Relaxed structures: PbZrO3

In PbZrO3, every Pb atom was replaced by Ge, Sr, Sn or Ba. Each began in the structure of PbZrO3, and the atoms and the lattice relaxed within its symmetry.

GeZrO3 (P4mm), unstable to distortion according to a learned potential, relaxed in r2SCAN:
{"group": "P4mm", "cell": {"a": 4.009, "c": 4.366}, "sites": [["Ge", "1a", 0, 0, 0.1997], ["O", "1b", 0.5, 0.5, 0.0129], ["O", "2c", 0, 0.5, 0.4494], ["Zr", "1b", 0.5, 0.5, 0.5787]]}

SrZrO3 (P4mm), unstable to distortion according to a learned potential, relaxed in r2SCAN (doubtful):
{"group": "P4mm", "cell": {"a": 4.137, "c": 4.184}, "sites": [["O", "1b", 0.5, 0.5, 0.0324], ["O", "2c", 0, 0.5, 0.5099], ["Sr", "1a", 0, 0, 0.0888], ["Zr", "1b", 0.5, 0.5, 0.5492]]}

BaZrO3 (P4mm), held on the lattice of PbZrO3, relaxed in r2SCAN:
{"group": "P4mm", "cell": {"a": 4.134, "c": 4.281}, "sites": [["Ba", "1a", 0, 0, 0.0378], ["O", "1b", 0.5, 0.5, 0.0381], ["O", "2c", 0, 0.5, 0.5382], ["Zr", "1b", 0.5, 0.5, 0.5379]]}

BaZrO3 (P4mm), held on the lattice of PbZrO3, relaxed in PBEsol:
{"group": "P4mm", "cell": {"a": 4.115, "c": 4.256}, "sites": [["Ba", "1a", 0, 0, 0.0375], ["O", "1b", 0.5, 0.5, 0.0381], ["O", "2c", 0, 0.5, 0.5385], ["Zr", "1b", 0.5, 0.5, 0.5377]]}
